Relaxed structures: NbRh

In NbRh, one Rh atom in 12 (site 2 of 2) was replaced by Co or Cu. All runs used one cell of 24 atoms, in which the atoms and the lattice relaxed.

NbRh (P2/m), relaxed in HSE12s:
{"group": "P2/m", "cell": {"a": 4.853, "b": 2.806, "c": 7.016, "beta": 104.98}, "sites": [["Nb", "1a", 0, 0, 0], ["Nb", "2m", 0.2583, 0, 0.6606], ["Rh", "1e", 0.5, 0.5, 0], ["Rh", "2n", 0.2549, 0.5, 0.3292]]}

Co substituting for Rh (site 2 of 2) in NbRh (P2/m), 1 in 12, relaxed in r2SCAN:
24
Lattice="4.8508 5.6624 -0.0166 4.8508 -5.6624 -0.0166 -3.1291 0 -6.7853" pbc="T T T"
Nb 1.744 -5.628 -6.766
Nb 1.744 -2.865 -6.766
Rh -0.683 1.416 -6.727
Rh 2.384 -1.411 -4.552
Nb 4.804 0.066 -4.551
Rh 2.359 1.416 -4.559
Nb 4.804 2.765 -4.551
Rh 2.384 4.243 -4.552
Co 2.43 -4.247 -4.544
Nb 4.672 -2.787 -4.501
Nb -0.179 -0.044 -4.485
Nb 1.842 -2.837 -2.362
Nb 6.693 0.005 -2.378
Rh 4.171 -4.247 -2.299
Rh 4.189 -1.402 -2.258
Nb 1.804 0.011 -2.263
Nb 1.804 2.82 -2.263
Rh 4.189 4.234 -2.258
Rh 4.173 1.416 -2.243
Rh 7.244 1.416 -0.072
Rh 2.431 -1.426 -0.014
Rh 7.282 -1.405 -0.031
Nb 4.858 -0.022 -0.019
Nb 4.858 2.854 -0.019

Co substituting for Rh (site 2 of 2) in NbRh (P2/m), 1 in 12, relaxed in PBEsol:
24
Lattice="4.816 5.6226 -0.0039 4.816 -5.6226 -0.0039 -3.1242 0 -6.7478" pbc="T T T"
Nb 1.713 -5.6 -6.713
Nb 1.713 -2.834 -6.713
Rh -0.718 1.406 -6.722
Co 2.391 -4.217 -4.508
Nb 4.663 -2.802 -4.481
Rh 2.364 -1.408 -4.51
Nb -0.153 -0.01 -4.477
Nb 4.763 0.034 -4.5
Rh 2.348 1.406 -4.511
Nb 4.763 2.777 -4.5
Rh 2.364 4.219 -4.51
Rh 4.133 -4.217 -2.258
Nb 1.8 -2.831 -2.315
Nb 1.772 -0.006 -2.257
Nb 6.616 0.02 -2.319
Nb 1.772 2.818 -2.257
Rh 4.147 -1.4 -2.237
Rh 4.129 1.406 -2.234
Rh 4.147 4.212 -2.237
Rh 2.412 -1.417 -0.01
Rh 7.228 -1.394 -0.014
Nb 4.819 -0.011 -0.005
Rh 7.211 1.406 -0.026
Nb 4.819 2.822 -0.005

Co substituting for Rh (site 2 of 2) in NbRh (P2/m), 1 in 12, relaxed in r2SCAN+SOC:
24
Lattice="4.8504 5.6678 -0.0217 4.8504 -5.6678 -0.0217 -3.1216 0 -6.7778" pbc="T T T"
Nb 1.751 -5.629 -6.764
Nb 1.751 -2.872 -6.764
Rh -0.668 1.417 -6.71
Rh 2.388 -1.409 -4.552
Nb 4.808 0.072 -4.56
Rh 2.362 1.417 -4.565
Nb 4.808 2.762 -4.56
Rh 2.388 4.243 -4.552
Co 2.436 -4.251 -4.539
Nb 4.675 -2.782 -4.495
Nb -0.176 -0.052 -4.473
Nb 1.849 -2.825 -2.372
Nb 6.7 -0.009 -2.393
Rh 4.168 -4.251 -2.302
Rh 4.19 -1.401 -2.259
Nb 1.803 0.025 -2.258
Nb 1.803 2.809 -2.258
Rh 4.19 4.235 -2.259
Rh 4.182 1.417 -2.244
Rh 7.236 1.417 -0.091
Rh 2.431 -1.427 -0.016
Rh 7.281 -1.407 -0.038
Nb 4.857 -0.027 -0.026
Nb 4.857 2.861 -0.026

Co substituting for Rh (site 2 of 2) in NbRh (P2/m), 1 in 12, relaxed in HSE06:
24
Lattice="4.8244 5.6884 -0.0775 4.8244 -5.6884 -0.0775 -3.0265 0 -6.6881" pbc="T T T"
Rh 4.22 -1.415 -6.803
Nb 1.818 -5.611 -6.722
Nb 1.818 -2.922 -6.722
Rh -0.605 -1.429 -6.726
Rh -0.492 1.422 -6.54
Rh 2.425 -1.394 -4.557
Nb 4.8 0.112 -4.619
Rh 2.343 1.422 -4.605
Nb 4.8 2.733 -4.619
Rh 2.425 4.239 -4.557
Co 2.49 -4.266 -4.507
Nb 4.69 -2.738 -4.439
Nb -0.134 -0.106 -4.362
Nb 1.903 -2.756 -2.461
Nb 6.727 -0.088 -2.538
Rh 4.152 -4.266 -2.336
Rh 4.19 -1.393 -2.271
Rh 4.19 4.237 -2.271
Nb 1.83 0.096 -2.213
Rh 4.228 1.422 -2.246
Nb 1.83 2.748 -2.213
Rh 7.108 1.422 -0.283
Nb 4.842 -0.082 -0.098
Nb 4.842 2.927 -0.098

Cu substituting for Rh (site 2 of 2) in NbRh (P2/m), 1 in 12, relaxed in r2SCAN:
24
Lattice="4.8549 5.6655 0.036 4.8549 -5.6655 0.036 -3.2056 0 -6.8353" pbc="T T T"
Rh -0.781 -1.419 -6.807
Rh 4.074 -1.414 -6.771
Rh 4.123 1.416 -6.721
Nb -0.108 0.061 -4.561
Cu 2.364 -4.249 -4.537
Nb 4.747 -2.894 -4.525
Rh 2.328 -1.46 -4.51
Nb 4.708 -0.079 -4.496
Rh 2.36 1.416 -4.519
Nb 4.708 2.912 -4.496
Rh 2.328 4.293 -4.51
Rh 4.117 -4.249 -2.259
Nb 1.783 -0.013 -2.271
Rh 4.172 1.416 -2.288
Nb 1.783 2.846 -2.271
Nb 1.783 -2.836 -2.2
Rh 4.149 -1.423 -2.249
Nb 6.638 0.003 -2.164
Rh 4.149 4.256 -2.249
Nb 4.865 -2.821 0.007
Nb 0.01 -0.012 -0.029
Nb 4.853 0.007 0.026
Rh 2.396 1.416 0.016
Nb 4.853 2.825 0.026

Cu substituting for Rh (site 2 of 2) in NbRh (P2/m), 1 in 12, relaxed in PBEsol:
24
Lattice="4.8236 5.6225 0.0294 4.8236 -5.6225 0.0294 -3.1759 0 -6.7883" pbc="T T T"
Rh -0.767 -1.41 -6.767
Rh -0.791 1.406 -6.765
Rh 4.056 -1.401 -6.737
Rh 4.09 1.406 -6.705
Cu 2.371 -4.217 -4.511
Nb 4.73 -2.849 -4.494
Rh 2.331 -1.441 -4.488
Nb 4.712 -0.052 -4.478
Nb -0.094 0.038 -4.523
Rh 2.354 1.406 -4.495
Nb 4.712 2.863 -4.478
Rh 2.331 4.252 -4.488
Rh 4.089 -4.217 -2.252
Nb 1.756 -0.009 -2.255
Rh 4.133 1.406 -2.261
Nb 1.756 2.82 -2.255
Nb 1.761 -2.809 -2.203
Rh 4.119 -1.409 -2.239
Nb 6.584 -0.002 -2.174
Rh 4.119 4.22 -2.239
Nb 4.832 -2.804 0.003
Nb 0.008 -0.007 -0.026
Nb 4.82 0.003 0.023
Nb 4.82 2.809 0.023

Cu substituting for Rh (site 2 of 2) in NbRh (P2/m), 1 in 12, relaxed in r2SCAN+SOC:
24
Lattice="4.8553 5.6676 0.0366 4.8553 -5.6676 0.0366 -3.2066 0 -6.8341" pbc="T T T"
Rh -0.782 -1.42 -6.805
Rh 4.074 -1.414 -6.769
Rh 4.124 1.417 -6.717
Nb -0.107 0.064 -4.561
Cu 2.364 -4.251 -4.536
Nb 4.749 -2.898 -4.524
Rh 2.328 -1.461 -4.507
Nb 4.708 -0.082 -4.495
Rh 2.362 1.417 -4.517
Nb 4.708 2.915 -4.495
Rh 2.328 4.295 -4.507
Rh 4.115 -4.251 -2.257
Nb 1.782 -0.014 -2.271
Rh 4.173 1.417 -2.289
Nb 1.782 2.848 -2.271
Nb 1.782 -2.838 -2.197
Rh 4.148 -1.424 -2.249
Nb 6.637 0.004 -2.161
Rh 4.148 4.257 -2.249
Nb 4.866 -2.821 0.007
Nb 0.011 -0.013 -0.03
Nb 4.854 0.009 0.026
Rh 2.396 1.417 0.014
Nb 4.854 2.825 0.026

Cu substituting for Rh (site 2 of 2) in NbRh (P2/m), 1 in 12, relaxed in HSE06:
24
Lattice="4.8385 5.6602 0.0648 4.8385 -5.6602 0.0648 -3.2354 0 -6.8083" pbc="T T T"
Rh -0.819 -1.412 -6.76
Rh 4.019 -1.418 -6.695
Rh 4.093 1.415 -6.618
Nb -0.126 0.099 -4.553
Cu 2.311 -4.245 -4.493
Nb 4.713 -2.929 -4.488
Rh 2.331 1.415 -4.454
Rh 2.278 -1.458 -4.446
Nb 4.626 -0.124 -4.444
Nb 4.626 2.954 -4.444
Rh 2.278 4.288 -4.446
Rh 4.173 1.415 -2.295
Rh 4.088 -4.245 -2.217
Rh 4.116 -1.429 -2.224
Nb 1.783 -0.022 -2.24
Nb 1.783 2.852 -2.24
Rh 4.116 4.259 -2.224
Nb 1.766 -2.843 -2.133
Nb 6.604 0.013 -2.068
Nb 4.85 -2.804 0.016
Nb 0.011 -0.026 -0.048
Rh 2.391 1.415 0.005
Nb 4.842 0.02 0.052
Nb 4.842 2.81 0.052
